Orthorhombic Gd2Ru2In3 from first principles

The starting structure is that of Ce2Ru2In3 (Pnma), with Ce replaced by Gd.

VASP relaxed the atoms and the lattice in PBE+U, with PBE PAW potentials (Ru_pv, In_d, Gd), a 520 eV cutoff, Gaussian smearing of 0.1 eV, U = 6 eV on Gd f and 2×6×4 k-points along the computed cell's own vectors. The spins are collinear and spin–orbit coupling is left out, so no moment has an orbital part. An atom's moment is the part within a sphere round it, so the atoms' moments needn't add up to the cell's. In a test, a search of spin orders like the one below ended with antiparallel spins for three in four known antiferromagnets, and with parallel ones for seven in eight ferromagnets.

Computing times, on virtual CPUs of a shared Intel Xeon server
Method | k-points | Work | Runs | Total CPU time
PBE+U (VASP) | 2×6×4 | 1 cell of 28 atoms, relaxed | 6 | 99 h
A total includes any relaxation, mostly from another method's geometry, and further runs for band edges, spin states, other properties or references, whose cells and meshes can differ.

The PBE+U formation energy is against the pure elements, each relaxed by the same method, and has no fitted corrections. In a test on known compounds, such values lay typically 0.05 eV per atom from measured enthalpies, and over 0.18 in one case of ten. It doesn't show whether the crystal is stable against other compounds.

The crystal is orthorhombic (Pnma). Its 28-atom cell in POSCAR format:
Gd2Ru2In3
1.0
18.8526 0 0
0 4.2289 0
0 0 7.8718
Ru In Gd
8 12 8
Direct
0.5519 0.25 0.2559
0.7662 0.25 0.4385
0.0519 0.25 0.2441
0.2662 0.25 0.0615
0.9481 0.75 0.7559
0.7338 0.75 0.9385
0.2338 0.75 0.5615
0.4481 0.75 0.7441
0.1898 0.25 0.7604
0.9697 0.75 0.1384
0.5303 0.25 0.6384
0.1905 0.25 0.3616
0.3102 0.75 0.2604
0.6905 0.25 0.1384
0.4697 0.75 0.3616
0.8095 0.75 0.6384
0.8102 0.75 0.2396
0.3095 0.75 0.8616
0.0303 0.25 0.8616
0.6898 0.25 0.7396
0.1445 0.75 0.0632
0.3555 0.25 0.5632
0.9232 0.25 0.4751
0.5768 0.75 0.9751
0.8555 0.25 0.9368
0.6445 0.75 0.4368
0.4232 0.25 0.0249
0.0768 0.75 0.5249

Spin moments in μB, in the same order of atoms:
PBE+U: −0.18 −0.06 −0.18 −0.06 −0.18 −0.06 −0.06 −0.18 0.00 0.00 0.00 −0.01 0.00 −0.01 0.00 −0.01 0.00 −0.01 0.00 0.00 6.92 6.92 6.95 6.95 6.92 6.92 6.95 6.95

Property | Method and value
Net spin moment of the 28-atom cell | PBE+U gives 57.39 μB
Formation energy | PBE+U gives −0.283 eV/atom
Volume | PBE+U gives 22.41 Å³ per atom

In PBE+U the state given has parallel spins, and no gap or one of under 0.1 eV. Its spins started with sizes of 7 μB on Gd. The crystal was first relaxed from a start with parallel spins, and one other pattern of signs was then tried at that geometry. The first state is the one given. The other had antiparallel spins that cancel, and lay 4 meV per atom of Gd above it. So small a difference leaves the true order open. The relaxation kept the symmetry of the atoms and their starting spins. Any distortions of under 0.02 Å were then averaged out.